TaMoSn2S8 (Pmm2)

The starting structure is that of MoS2 (P6_3/mmc), with 1/2 of the Mo replaced by Sn and 1/4 of the Mo replaced by Ta in one ordered arrangement.

Method
We optimised the atoms and lattice with plane-wave r2SCAN+D3(BJ) in VASP, keeping the symmetry. We then ran LDA (GPAW) on the result. For comparison we relaxed it with PBE+D3(BJ) (VASP).

Computing times, on virtual CPUs of a shared server
Method | k-points | One run
r2SCAN+D3(BJ) (VASP) | 9×3×5 | not given
r2SCAN+D3(BJ) (GPAW) | 9×3×5 | 5.8 min on 8 CPUs
PBE+D3(BJ) (VASP) | 9×3×5 | not given
LDA (GPAW) | 9×3×5 | 2 min on 8 CPUs
r2SCAN (VASP) | 9×3×5 | not given
One run is the wall time to compute the 12-atom cell from scratch, at fixed geometry with those k-points, plus any analysis of its bands, orbitals and charges, which differs between methods.

The density of states is a broadened average over interpolated bands, and can be 20% or more from the value at the Fermi level itself. The formation energy's elemental references include the S8 molecule. The k-mesh alone can make changes of about 3% in the density of states, so its trend here is hardly resolved.

Structure
The crystal is orthorhombic (Pmm2). Its primitive cell in POSCAR format:
TaMoSn2S8
1.0
0 3.422 0
0 0 12.0381
6.16 0 0
S Mo Sn Ta
8 1 2 1
Direct
0.5 0.3747 0.8043
0 0.1285 0.6901
0.5 0.6253 0.8043
0 0.8715 0.6901
0 0.3713 0.3644
0.5 0.1313 0.1422
0 0.6287 0.3644
0.5 0.8687 0.1422
0 0.5 0.6642
0 0 0.3324
0.5 0.5 0.1662
0.5 0 0.8351

Properties
Method | Formation energy (eV/atom) | Volume per atom (Å³) | Density of states within 0.4 eV of E_F (states/eV per atom)
r2SCAN+D3(BJ) | −0.558 | 21.15 | 0.32
PBE+D3(BJ) | −0.524 | 20.56 | 0.39
LDA | n/a | n/a | 0.42

It has no band gap in r2SCAN+D3(BJ), and the states at the Fermi level are mainly Ta d, Mo d and S p.

Stability
At 0 K, local-orbital rev-vdW-DF2 in the program CP2K finds it unstable, with imaginary vibration at the zone centre (down to 41i cm⁻¹).